Relaxed structures: CaCdGa3

In CaCdGa3, a fraction x of the Cd atoms was replaced by Cu. Every composition used one cell of 10 atoms with 2 of these sites, and the atoms and the lattice relaxed.

CaCdGa3 (F222), relaxed in r2SCAN (our DFT code):
{"group": "F222", "cell": {"a": 6.092, "b": 6.093, "c": 11.242}, "sites": [["Ca", "4a", 0, 0, 0], ["Cd", "4d", 0.25, 0.25, 0.75], ["Ga", "4c", 0.25, 0.25, 0.25], ["Ga", "8g", 0, 0, 0.3913]]}

CaCdGa3 (F222), relaxed in PBEsol (our DFT code):
{"group": "F222", "cell": {"a": 6.041, "b": 6.043, "c": 11.198}, "sites": [["Ca", "4a", 0, 0, 0], ["Cd", "4c", 0.25, 0.25, 0.25], ["Ga", "4d", 0.25, 0.25, 0.75], ["Ga", "8g", 0, 0, 0.3915]]}

CaCdGa3 (F222), relaxed in vdW-DF3-opt2 (Quantum ESPRESSO):
{"group": "F222", "cell": {"a": 6.082, "b": 6.088, "c": 11.257}, "sites": [["Ca", "4a", 0, 0, 0], ["Cd", "4c", 0.25, 0.25, 0.25], ["Ga", "4d", 0.25, 0.25, 0.75], ["Ga", "8g", 0, 0, 0.3919]]}

CaCdGa3 (started in F222), relaxed in PBEsol+D3(BJ) (VASP):
{"group": "I-4m2", "cell": {"a": 4.202, "c": 11.072}, "sites": [["Ca", "2a", 0, 0, 0], ["Cd", "2d", 0, 0.5, 0.75], ["Ga", "2c", 0, 0.5, 0.25], ["Ga", "4e", 0, 0, 0.3921]]}

CaCdGa3 (F222), relaxed in HISS (our DFT code):
{"group": "F222", "cell": {"a": 6.103, "b": 6.105, "c": 11.275}, "sites": [["Ca", "4a", 0, 0, 0], ["Cd", "4d", 0.25, 0.25, 0.75], ["Ga", "4c", 0.25, 0.25, 0.25], ["Ga", "8g", 0, 0, 0.3914]]}

CaCdGa3 (started in F222), relaxed in HSE06 (our DFT code):
{"group": "I-4m2", "cell": {"a": 4.333, "c": 11.341}, "sites": [["Ca", "2a", 0, 0, 0], ["Cd", "2d", 0, 0.5, 0.75], ["Ga", "2c", 0, 0.5, 0.25], ["Ga", "4e", 0, 0, 0.3915]]}

Ca2CdCuGa6 (C222), relaxed in PBEsol (our DFT code):
{"group": "C222", "cell": {"a": 5.911, "b": 10.963, "c": 5.893}, "sites": [["Ca", "4k", 0.25, 0.25, 0.756], ["Cd", "2a", 0, 0, 0], ["Cu", "2c", 0, 0.5, 0.5], ["Ga", "2b", 0, 0.5, 0], ["Ga", "2d", 0, 0, 0.5], ["Ga", "8l", 0.2335, 0.3619, 0.2684]]}

Ca2CdCuGa6 (C222), relaxed in vdW-DF3-opt2 (Quantum ESPRESSO):
{"group": "C222", "cell": {"a": 5.952, "b": 10.997, "c": 5.929}, "sites": [["Ca", "4k", 0.25, 0.25, 0.7438], ["Cd", "2c", 0, 0.5, 0.5], ["Cu", "2a", 0, 0, 0], ["Ga", "2b", 0, 0.5, 0], ["Ga", "2d", 0, 0, 0.5], ["Ga", "8l", 0.2327, 0.1384, 0.2311]]}

Ca2CdCuGa6 (C222), relaxed in PBEsol+D3(BJ) (VASP):
{"group": "C222", "cell": {"a": 5.815, "b": 10.845, "c": 5.796}, "sites": [["Ca", "4k", 0.25, 0.25, 0.7569], ["Cd", "2a", 0, 0, 0], ["Cu", "2c", 0, 0.5, 0.5], ["Ga", "2b", 0, 0.5, 0], ["Ga", "2d", 0, 0, 0.5], ["Ga", "8l", 0.2335, 0.3611, 0.2683]]}

Ca2CdCuGa6 (C222), relaxed in HISS (our DFT code):
{"group": "C222", "cell": {"a": 5.967, "b": 11.079, "c": 5.952}, "sites": [["Ca", "4k", 0.25, 0.25, 0.745], ["Cd", "2c", 0, 0.5, 0.5], ["Cu", "2a", 0, 0, 0], ["Ga", "2b", 0, 0.5, 0], ["Ga", "2d", 0, 0, 0.5], ["Ga", "8l", 0.2354, 0.1382, 0.2332]]}

Ca2CdCuGa6 (C222), relaxed in HSE06 (our DFT code):
{"group": "C222", "cell": {"a": 5.995, "b": 11.122, "c": 5.981}, "sites": [["Ca", "4k", 0.25, 0.25, 0.7446], ["Cd", "2c", 0, 0.5, 0.5], ["Cu", "2a", 0, 0, 0], ["Ga", "2b", 0, 0.5, 0], ["Ga", "2d", 0, 0, 0.5], ["Ga", "8l", 0.2349, 0.1381, 0.2326]]}

CaCuGa3 (F222), relaxed in r2SCAN (our DFT code) (doubtful: two programs disagree under PBEsol):
{"group": "F222", "cell": {"a": 5.82, "b": 5.848, "c": 10.735}, "sites": [["Ca", "4a", 0, 0, 0], ["Cu", "4d", 0.25, 0.25, 0.75], ["Ga", "4c", 0.25, 0.25, 0.25], ["Ga", "8g", 0, 0, 0.3843]]}

CaCuGa3 (F222), relaxed in PBEsol (our DFT code) (doubtful: two programs disagree under PBEsol):
{"group": "F222", "cell": {"a": 5.77, "b": 5.796, "c": 10.722}, "sites": [["Ca", "4a", 0, 0, 0], ["Cu", "4d", 0.25, 0.25, 0.75], ["Ga", "4c", 0.25, 0.25, 0.25], ["Ga", "8g", 0, 0, 0.3849]]}

CaCuGa3 (F222), relaxed in PBEsol+D3(BJ) (VASP):
{"group": "F222", "cell": {"a": 5.658, "b": 5.666, "c": 10.68}, "sites": [["Ca", "4a", 0, 0, 0], ["Cu", "4d", 0.25, 0.25, 0.75], ["Ga", "4c", 0.25, 0.25, 0.25], ["Ga", "8g", 0, 0, 0.3865]]}

CaCuGa3 (F222), relaxed in HSE06 (our DFT code):
{"group": "F222", "cell": {"a": 5.861, "b": 5.89, "c": 10.88}, "sites": [["Ca", "4a", 0, 0, 0], ["Cu", "4d", 0.25, 0.25, 0.75], ["Ga", "4c", 0.25, 0.25, 0.25], ["Ga", "8g", 0, 0, 0.3851]]}
